Computed properties of KAg2SbCl6 (R3)

The starting structure is a calculated one from the Alexandria database (agm004961305).

Method
VASP relaxed the cell in PBEsol, with PBE PAW potentials (Cl, K_sv, Ag, Sb), a 450 eV cutoff, Gaussian smearing of 0.02 eV. That geometry also served for the hybrid HSE06 (VASP), TASK (GPAW) and the hybrid M06-HF (VASP).

Computing times, on virtual CPUs of a shared Intel Xeon server
Method | k-points | One run
PBEsol (VASP) | 4×4×4 | not given
TASK (GPAW) | 4×4×4 | 5.3 min on 2 CPUs
M06-HF (VASP) | 3×3×3 | not given
HSE06 (VASP) | 3×3×3 | not given
HSE06+BSE (VASP) | 4×4×4 | not given
One run is the wall time to compute the 10-atom cell from scratch, at fixed geometry with those k-points, plus any analysis of its bands, orbitals and charges, which differs between methods. The time of a method with +BSE in its name includes its semilocal bands and screening, but not the run whose gap it borrows.

Spin-orbit coupling is left out of the properties listed below, though the crystal holds Sb. TASK is a meta-GGA for band gaps, whose exchange depends strongly on the kinetic energy density, with LDA correlation. M06-HF is a global hybrid meta-GGA of the Minnesota family, with many parameters that were fitted to molecules. M06-HF typically makes a semiconductor's gap 4.5 eV too wide.

Structure
{"space_group": "R3 (No. 146, hexagonal axes)", "abc_angstrom": [7.015, 7.015, 20.512], "angles": [90, 90, 120], "sites": [["Cl", "9b", 0.0086, 0.3197, 0.1132], ["Cl", "9b", 0.3004, 0.3554, 0.2583], ["K", "3a", 0, 0, 0.0046], ["Ag", "3a", 0, 0, 0.1937], ["Ag", "3a", 0, 0, 0.7829], ["Sb", "3a", 0, 0, 0.52]]}

K has 6 Cl at 3.11 to 3.14 Å; Sb has 6 Cl at 2.54 to 2.80 Å.

Properties
Property | Method and value
Band gap (eV) | PBEsol gives 2.85, HSE06 gives 4.11, TASK gives 4.01, M06-HF gives 8.93
Formation energy (eV/atom) | PBEsol gives −0.933
Volume per atom (Å³) | PBEsol gives 29.14
Harmonic-mean electron mass (m_e) | PBEsol gives 0.905

In PBEsol the gap is nearly direct; the valence edge is mainly Ag d and Cl p; the conduction edge is mainly Sb p and Cl p. r2SCAN in the program GPAW has no result, as it relaxes the crystal to another structure. The machine-learned potential PET-MAD-S 1.6 has no result, as it relaxes the crystal to another structure. Excitons were added by the Bethe-Salpeter equation (HSE06+BSE, in VASP), on PBEsol bands moved rigidly to the gap of HSE06. In tests, such excitons' binding energies lay up to 35% above those of published calculations. The ions are held still. In a polar crystal their screening weakens the real binding, at times severalfold if it is well under 1 eV. The equation's k-mesh and limited bands can put its refractive index 5% off, or 10% near the absorption edge. HSE06's gap is often 1 to 3 eV too narrow in a wide-gap crystal, and about 1 eV in a thin film, which puts the excitons too low by as much, and an index up to 15% too high. In HSE06+BSE, the lowest direct exciton's binding energy is 0.85 eV, the lowest bright exciton's energy is 3.27 eV and the mean refractive index at 589 nm is 2.12. The binding energy counts from the smallest direct gap, and that exciton is bright.